Computed properties of V2CSi (P63/mmc)

V2CSi was modelled from Ti2CSi (P63/mmc) by replacing Ti by Hf, then replacing Hf by V.

The geometry is from r2SCAN (our DFT code, 500 eV cutoff) under symmetry constraints. Values from the hybrid HSE06 (our DFT code), PBEsol (our DFT code) and the machine-learned potential PET-MAD-S 1.6 follow a separate relaxation.

Computing times, on virtual CPUs of a shared AMD EPYC server
Method | k-points | One run
r2SCAN (our DFT code) | 14×14×3 | 27 s on 1 CPU
PBEsol (our DFT code) | 14×14×3 | 17 s on 1 CPU
SCAN (VASP) | 14×14×3 | not given
HSE06 (our DFT code) | 11×11×3 | 23 s on 4 CPUs
PET-MAD-S 1.6 | n/a | under 1 s on 1 CPU
One run is the wall time to compute the 8-atom cell from scratch, at fixed geometry with those k-points, plus any analysis of its bands, orbitals and charges, which differs between methods.

The formation energy's elemental references include diamond-cubic C. HSE06 tends to make a metal's bands too wide and its moments too large, so a GGA is often nearer to measurement. The density of states is a broadened average over interpolated bands, and can be 20% or more from the value at the Fermi level itself.

The crystal is hexagonal (P63/mmc). Its primitive cell in extended XYZ format, in Å:
8
Lattice="-1.4738 -2.5528 0 2.9477 0 0 0 0 11.8818" pbc="T T T"
C 0 0 0
C 0 0 5.941
Si 1.474 -0.851 2.97
Si 0 -1.702 8.911
V 1.474 -0.851 7.051
V 0 -1.702 4.831
V 0 -1.702 1.11
V 1.474 -0.851 10.772

Formation energy (eV/atom): r2SCAN gives −0.615, HSE06 gives −0.675, PBEsol gives −0.636, PET-MAD-S 1.6 gives −0.597
Volume per atom (Å³): r2SCAN gives 11.18, HSE06 gives 10.95, PBEsol gives 11.01, PET-MAD-S 1.6 gives 11.23
Bulk modulus (GPa): HSE06 gives 239, PBEsol gives 219, PET-MAD-S 1.6 gives 196
Density of states at E_F (states/eV per atom): r2SCAN gives 0.48, HSE06 gives 0.24, PBEsol gives 0.60
Shear modulus (GPa): HSE06 gives 152, PBEsol gives 126, PET-MAD-S 1.6 gives 128
Debye temperature from elasticity (K): HSE06 gives 790, PBEsol gives 721, PET-MAD-S 1.6 gives 727

It has no band gap in r2SCAN, and the states at the Fermi level are mainly V d. It has none in HSE06 either.

At 0 K, r2SCAN finds no imaginary vibration at the zone centre.